Relaxed structures: HfZrO4

In HfZrO4, every Hf atom was replaced by Si, Ti or Ge. Each began in the structure of HfZrO4, and the atoms and the lattice relaxed within its symmetry.

SiZrO4 (R-3m), unstable to distortion according to a learned potential, relaxed in PBEsol (VASP):
{"group": "R-3m", "cell": {"a": 3.537, "c": 15.563}, "sites": [["O", "6c", 0, 0, 0.1368], ["O", "6c", 0, 0, 0.3845], ["Si", "3b", 0, 0, 0.5], ["Zr", "3a", 0, 0, 0]]}

GeZrO4 (R-3m), held on the lattice of HfZrO4, relaxed in PBEsol (VASP):
{"group": "R-3m", "cell": {"a": 3.566, "c": 17.47}, "sites": [["Ge", "3b", 0, 0, 0.5], ["O", "6c", 0, 0, 0.1292], ["O", "6c", 0, 0, 0.3792], ["Zr", "3a", 0, 0, 0]]}
